Relaxed structures: Sr2SnO4

In Sr2SnO4, every Sn atom was replaced by Ti, Ge or Pb. Each began in the structure of Sr2SnO4, and the atoms and the lattice relaxed within its symmetry.

Sr2SnO4 (Cmce), relaxed in TM (VASP):
{"group": "Cmce", "cell": {"a": 5.736, "b": 12.584, "c": 5.826}, "sites": [["O", "8e", 0.25, 0.016, 0.25], ["O", "8f", 0, 0.1635, 0.9558], ["Sn", "4a", 0, 0, 0], ["Sr", "8f", 0, 0.1463, 0.5124]]}

Sr2SnO4 (Cmce), relaxed in PBEsol+D3(BJ) (SIESTA):
{"group": "Cmce", "cell": {"a": 5.676, "b": 12.357, "c": 5.857}, "sites": [["O", "8e", 0.25, 0.0239, 0.25], ["O", "8f", 0, 0.165, 0.9397], ["Sn", "4a", 0, 0, 0], ["Sr", "8f", 0, 0.1467, 0.5158]]}

Sr2TiO4 (I4/mmm), relaxed in PBEsol (VASP):
{"group": "I4/mmm", "cell": {"a": 3.876, "c": 12.521}, "sites": [["O", "4c", 0, 0.5, 0], ["O", "4e", 0, 0, 0.1584], ["Sr", "4e", 0, 0, 0.3548], ["Ti", "2a", 0, 0, 0]]}

Sr2TiO4 (started in I4/mmm), relaxed in TM (VASP):
{"group": "Fmmm", "cell": {"a": 5.516, "b": 5.516, "c": 12.626}, "sites": [["O", "8e", 0.25, 0.25, 0], ["O", "8i", 0, 0, 0.1585], ["Sr", "8i", 0, 0, 0.3548], ["Ti", "4a", 0, 0, 0]]}

Sr2GeO4 (I4/mmm), relaxed in PBEsol (VASP):
{"group": "I4/mmm", "cell": {"a": 3.837, "c": 12.292}, "sites": [["Ge", "2a", 0, 0, 0], ["O", "4c", 0, 0.5, 0], ["O", "4e", 0, 0, 0.1548], ["Sr", "4e", 0, 0, 0.3557]]}

Sr2GeO4 (started in I4/mmm), relaxed in TM (VASP):
{"group": "Fmmm", "cell": {"a": 5.443, "b": 5.451, "c": 12.38}, "sites": [["Ge", "4a", 0, 0, 0], ["O", "8e", 0.25, 0.25, 0], ["O", "8i", 0, 0, 0.1546], ["Sr", "8i", 0, 0, 0.3559]]}

Sr2PbO4 (Cmce), unstable to distortion according to a learned potential, relaxed in TM (VASP):
{"group": "Cmce", "cell": {"a": 5.92, "b": 12.483, "c": 6.172}, "sites": [["O", "8e", 0.25, 0.0328, 0.25], ["O", "8f", 0, 0.1684, 0.9206], ["Pb", "4a", 0, 0, 0], ["Sr", "8f", 0, 0.1464, 0.5179]]}

Sr2PbO4 (Cmce), unstable to distortion according to a learned potential, relaxed in PBEsol+D3(BJ) (SIESTA):
{"group": "Cmce", "cell": {"a": 5.828, "b": 12.376, "c": 6.15}, "sites": [["O", "8e", 0.25, 0.041, 0.25], ["O", "8f", 0, 0.1692, 0.9118], ["Pb", "4a", 0, 0, 0], ["Sr", "8f", 0, 0.1483, 0.5168]]}

Sr2GeO4 (Cmce), held on the lattice of Sr2SnO4, relaxed in PBEsol (VASP):
{"group": "Cmce", "cell": {"a": 5.715, "b": 12.438, "c": 5.843}, "sites": [["Ge", "4a", 0, 0, 0], ["O", "8e", 0.25, 0.0063, 0.25], ["O", "8f", 0, 0.151, 0.9814], ["Sr", "8f", 0, 0.1394, 0.5092]]}
